Relaxed structures: Pt5InSi

In Pt5InSi, one Si atom in 4 was replaced by C or Sb. All runs used one cell of 28 atoms, in which the atoms and the lattice relaxed.

Pt5InSi (P4/mmm), relaxed in LDA (VASP):
{"group": "P4/mmm", "cell": {"a": 3.929, "c": 7.012}, "sites": [["In", "1c", 0.5, 0.5, 0], ["Pt", "1a", 0, 0, 0], ["Pt", "4i", 0, 0.5, 0.2952], ["Si", "1b", 0, 0, 0.5]]}

C substituting for Si in Pt5InSi (P4/mmm), 1 in 4, relaxed in LDA (VASP):
28
Lattice="0 7.9252 0.0629 -7.7428 0 0 3.8714 4.0186 7.0188" pbc="T T T"
Pt -3.873 0.008 0.009
Pt -0.002 0.016 0.007
In -5.84 5.906 0.048
In -1.907 5.906 0.048
Pt -3.873 1.984 2.073
Pt -5.842 3.904 2.075
Pt -1.905 3.904 2.075
Pt -3.873 5.899 2.1
Pt -0.002 5.97 2.089
Pt -5.8 7.87 2.09
Pt -1.947 7.87 2.09
Pt -0.002 1.813 2.248
Si -3.873 3.965 3.515
Si -0.002 4.041 3.501
Si -3.873 7.937 3.527
C -0.002 8.427 3.865
Pt -1.761 7.975 4.824
Pt 1.756 7.975 4.824
Pt -0.002 5.944 4.944
Pt -3.873 6.039 4.94
Pt -1.972 4.014 4.957
Pt 1.968 4.014 4.957
Pt -3.873 9.878 4.988
Pt -0.002 10.062 5.073
In -1.942 5.991 7.017
In 1.938 5.991 7.017
Pt -3.873 7.916 7.002
Pt -0.002 7.964 7.04

Sb substituting for Si in Pt5InSi (P4/mmm), 1 in 4, relaxed in LDA (VASP):
{"group": "I4/mmm", "cell": {"a": 7.917, "c": 14.176}, "sites": [["In", "8f", 0.25, 0.25, 0.25], ["Pt", "4d", 0, 0.5, 0.25], ["Pt", "4e", 0, 0, 0.2518], ["Pt", "16n", 0, 0.2487, 0.3982], ["Pt", "16n", 0, 0.259, 0.1095], ["Sb", "2a", 0, 0, 0], ["Si", "2b", 0, 0, 0.5], ["Si", "4c", 0, 0.5, 0]]}
